Relaxed structures: TaMo3N4

Films of TaMo3N4 with (10-10) faces were cut to different thicknesses. Each has the bulk's composition, and bare surfaces. The in-plane lattice was held at the bulk's, and all atoms relaxed.

TaMo3N4 (P-3m1), relaxed in PBEsol:
{"group": "P-3m1", "cell": {"a": 2.846, "c": 11.408}, "sites": [["Mo", "1b", 0, 0, 0.5], ["Mo", "2c", 0, 0, 0.253], ["N", "2d", "1/3", "2/3", 0.6277], ["N", "2d", "1/3", "2/3", 0.8677], ["Ta", "1a", 0, 0, 0]]}

The (10-10) surface of TaMo3N4 (P-3m1), 4.9 Å film, relaxed in PBEsol:
16
Lattice="2.8457 0 0 0 11.4087 0 0 0 17.1065" pbc="T T F"
N 0 9.216 6.672
N 0 6.423 6.871
N 0 0.686 7.436
N 0 3.659 7.475
Mo 1.423 5.163 7.535
Mo 1.423 7.897 7.49
Ta 1.423 10.532 7.507
Mo 1.423 2.199 7.555
Ta 0 0.877 9.599
Mo 0 3.512 9.616
Mo 0 6.246 9.571
N 1.423 7.75 9.632
Mo 0 9.209 9.551
N 1.423 10.723 9.67
N 1.423 4.985 10.236
N 1.423 2.193 10.434

The (10-10) surface of TaMo3N4 (P-3m1), 4.9 Å film, relaxed in r2SCAN:
16
Lattice="2.8583 0 0 0 11.4984 0 0 0 17.1065" pbc="T T F"
N 0 9.338 6.587
N 0 6.501 6.81
Mo 1.429 8.004 7.396
N 0 0.708 7.466
Mo 1.429 5.259 7.532
Ta 1.429 10.627 7.478
Mo 1.429 2.246 7.62
N 0 3.714 7.573
N 1.429 7.785 9.533
Mo 0 9.252 9.487
Ta 0 0.871 9.629
Mo 0 6.24 9.574
N 1.429 10.791 9.64
Mo 0 3.494 9.711
N 1.429 4.997 10.297
N 1.429 2.161 10.52

The (10-10) surface of TaMo3N4 (P-3m1), 7.4 Å film, relaxed in PBEsol:
24
Lattice="2.8457 0 0 0 11.4087 0 0 0 19.5703" pbc="T T F"
N 0 9.879 6.614
N 0 7.11 6.655
Mo 1.423 8.491 7.285
Ta 1.423 11.28 7.302
Mo 1.423 5.765 7.442
Mo 1.423 2.854 7.46
N 0 4.259 8.023
N 0 1.403 8.065
N 1.423 7.198 9.009
N 1.423 9.935 8.96
Mo 0 2.858 9.748
Ta 0 0 9.785
Mo 0 5.704 9.785
Mo 0 8.551 9.823
N 1.423 1.474 10.61
N 1.423 4.21 10.561
N 0 7.15 11.548
N 0 10.006 11.506
Mo 1.423 5.644 12.128
Mo 1.423 8.554 12.111
Ta 1.423 0.129 12.269
Mo 1.423 2.918 12.286
N 0 4.298 12.916
N 0 1.529 12.956

The (10-10) surface of TaMo3N4 (P-3m1), 7.4 Å film, relaxed in r2SCAN:
24
Lattice="2.8583 0 0 0 11.4984 0 0 0 19.5703" pbc="T T F"
N 0 7.174 6.638
N 0 9.961 6.597
Mo 1.429 8.554 7.273
Ta 1.429 11.351 7.297
Mo 1.429 2.872 7.448
Mo 1.429 5.816 7.441
N 0 1.393 8.037
N 0 4.296 7.997
N 1.429 7.267 9.011
N 1.429 10.018 8.962
Mo 0 2.877 9.735
Ta 0 0 9.785
Mo 0 5.749 9.785
Mo 0 8.622 9.835
N 1.429 1.481 10.609
N 1.429 4.231 10.56
N 0 10.105 11.533
N 0 7.203 11.574
Mo 1.429 5.682 12.129
Mo 1.429 8.627 12.122
Ta 1.429 0.148 12.273
Mo 1.429 2.945 12.297
N 0 4.324 12.933
N 0 1.538 12.973

The (10-10) surface of TaMo3N4 (P-3m1), 9.9 Å film, relaxed in PBEsol:
32
Lattice="2.8457 0 0 0 11.4087 0 0 0 22.0342" pbc="T T F"
N 0 7.144 6.649
N 0 9.91 6.621
Mo 1.423 8.511 7.286
Ta 1.423 11.303 7.318
Mo 1.423 2.864 7.457
Mo 1.423 5.781 7.453
N 0 4.278 7.999
N 0 1.446 8.082
N 1.423 7.202 8.991
N 1.423 9.922 8.973
Mo 0 5.686 9.718
Ta 0 0.006 9.76
Mo 0 2.875 9.764
Mo 0 8.531 9.794
N 1.423 1.5 10.605
N 1.423 4.283 10.59
N 0 7.126 11.444
N 0 9.908 11.43
Mo 1.423 2.878 12.24
Mo 1.423 5.722 12.316
Mo 1.423 8.534 12.27
Ta 1.423 11.402 12.274
N 0 4.206 13.043
N 0 1.487 13.061
N 1.423 7.131 14.036
N 1.423 9.962 13.952
Mo 0 5.628 14.581
Mo 0 8.544 14.577
Ta 0 0.106 14.716
Mo 0 2.897 14.748
N 1.423 1.498 15.414
N 1.423 4.264 15.385

The (10-10) surface of TaMo3N4 (P-3m1), 9.9 Å film, relaxed in r2SCAN:
32
Lattice="2.8583 0 0 0 11.4984 0 0 0 22.0342" pbc="T T F"
N 0 7.224 6.621
N 0 10.003 6.603
Mo 1.429 8.583 7.268
Ta 1.429 11.385 7.318
Mo 1.429 2.877 7.434
Mo 1.429 5.833 7.437
N 0 4.316 7.95
N 0 1.454 8.064
N 1.429 7.268 8.981
N 1.429 9.995 8.972
Mo 0 5.729 9.68
Ta 0 0.007 9.751
Mo 0 2.9 9.75
Mo 0 8.599 9.795
N 1.429 1.516 10.6
N 1.429 4.324 10.583
N 0 9.982 11.435
N 0 7.174 11.452
Mo 1.429 2.899 12.239
Mo 1.429 8.598 12.284
Ta 1.429 11.491 12.283
Mo 1.429 5.769 12.354
N 0 1.504 13.062
N 0 4.23 13.053
N 1.429 10.045 13.97
N 1.429 7.183 14.084
Mo 0 5.665 14.597
Mo 0 8.621 14.6
Ta 0 0.114 14.716
Mo 0 2.916 14.766
N 1.429 1.495 15.431
N 1.429 4.275 15.413

The (10-10) surface of TaMo3N4 (P-3m1), 12.3 Å film, relaxed in PBEsol:
40
Lattice="2.8457 0 0 0 11.4087 0 0 0 24.4981" pbc="T T F"
N 0 7.136 6.65
N 0 9.906 6.613
Mo 1.423 8.505 7.29
Ta 1.423 11.293 7.316
Mo 1.423 5.77 7.447
Mo 1.423 2.863 7.453
N 0 4.27 8.015
N 0 1.437 8.065
N 1.423 7.198 8.995
N 1.423 9.925 8.964
Mo 0 5.683 9.749
Ta 0 0 9.768
Mo 0 2.87 9.762
Mo 0 8.531 9.796
N 1.423 1.507 10.61
N 1.423 4.254 10.584
N 0 7.153 11.428
N 0 9.914 11.43
Ta 1.423 0 12.249
Mo 1.423 2.892 12.248
Mo 1.423 5.704 12.249
Mo 1.423 8.517 12.25
N 0 1.494 13.068
N 0 4.256 13.07
N 1.423 7.155 13.914
N 1.423 9.901 13.888
Ta 0 0 14.73
Mo 0 2.878 14.702
Mo 0 5.726 14.749
Mo 0 8.538 14.736
N 1.423 1.484 15.534
N 1.423 4.211 15.503
N 0 9.972 16.433
N 0 7.139 16.483
Mo 1.423 8.545 17.045
Mo 1.423 5.639 17.051
Ta 1.423 0.116 17.182
Mo 1.423 2.904 17.208
N 0 4.273 17.848
N 0 1.503 17.885

The (10-10) surface of TaMo3N4 (P-3m1), 12.3 Å film, relaxed in r2SCAN:
40
Lattice="2.8583 0 0 0 11.4984 0 0 0 24.4981" pbc="T T F"
N 0 7.209 6.618
N 0 9.996 6.588
Mo 1.429 8.572 7.266
Ta 1.429 11.369 7.311
Mo 1.429 2.875 7.429
Mo 1.429 5.822 7.434
N 0 1.434 8.031
N 0 4.308 7.964
N 1.429 7.267 8.979
N 1.429 9.998 8.955
Mo 0 2.891 9.74
Mo 0 5.723 9.721
Mo 0 8.6 9.788
Ta 0 11.497 9.761
N 1.429 1.522 10.6
N 1.429 4.284 10.564
N 0 7.219 11.425
N 0 9.988 11.431
Ta 1.429 0 12.249
Mo 1.429 2.917 12.243
Mo 1.429 5.749 12.249
Mo 1.429 8.581 12.255
N 0 1.511 13.067
N 0 4.28 13.073
N 1.429 7.214 13.934
N 1.429 9.977 13.899
Ta 0 0.002 14.738
Mo 0 2.898 14.71
Mo 0 5.775 14.777
Mo 0 8.608 14.758
N 1.429 1.5 15.543
N 1.429 4.231 15.519
N 0 7.19 16.534
N 0 10.065 16.467
Mo 1.429 5.677 17.064
Mo 1.429 8.624 17.069
Ta 1.429 0.13 17.187
Mo 1.429 2.926 17.232
N 0 1.502 17.91
N 0 4.29 17.88
